Relaxed structures: Mn2AlB2

In Mn2AlB2, one B atom in 10 was replaced by C or Br. All runs used one cell of 25 atoms, in which the atoms and the lattice relaxed.

C substituting for B in Mn2AlB2 (Cmmm), 1 in 10, spin-polarized, relaxed in PBE (VASP):
25
Lattice="2.8649 0 5.6738 -1.4324 5.5866 -2.8369 -5.7295 0 2.8367" pbc="T T T"
B -2.844 2.31 0.003
B -0.021 2.31 -0.003
C -1.432 3.224 0
Mn -4.297 1.645 1.418
Mn -1.432 1.638 1.422
Mn -5.769 3.941 1.426
Mn -2.825 3.941 1.41
Mn -0.036 3.941 1.403
Al -2.863 0 2.844
Al 0 0.012 2.837
B -2.867 2.304 2.841
B 0 2.301 2.837
B -4.303 3.292 2.83
B -1.428 3.288 2.863
Mn -4.301 1.646 4.252
Mn -1.428 1.646 4.258
Mn 1.432 1.638 4.251
Mn 0.036 3.941 4.271
Mn -2.865 3.957 4.255
B -4.301 3.288 5.647
Al -2.867 0 5.667
Al 0.003 0.003 5.68
Al 2.862 0.003 5.667
B -2.863 2.304 5.669
B -1.427 3.292 5.68

Br substituting for B in Mn2AlB2 (Cmmm), 1 in 10, spin-polarized, relaxed in PBE (VASP):
25
Lattice="2.9079 0 5.6699 -1.4539 6.2221 -2.8349 -5.8268 0 2.8406" pbc="T T T"
Br -1.456 4.808 0.001
Al -4.451 6.18 0.042
Mn -4.37 1.779 1.421
Mn -1.463 1.916 1.389
Mn -5.649 4.074 1.43
Mn -3.09 4.074 1.413
Mn 0.21 4.188 1.424
Al -0.002 0.735 2.836
B -5.821 2.444 2.847
B -2.902 2.49 2.817
B -0.002 2.773 2.836
B -1.52 3.601 2.76
Al -4.288 6.18 2.801
B -4.351 3.436 2.874
Al -1.44 6.197 2.927
Mn -0.215 4.188 4.248
Mn -4.329 1.882 4.256
Mn -1.502 1.882 4.257
Mn 1.458 1.916 4.283
Mn -2.916 4.198 4.256
B -1.48 3.436 5.639
Al -4.392 6.197 5.585
B -0.01 2.444 5.666
B -2.929 2.49 5.696
B -4.311 3.601 5.753
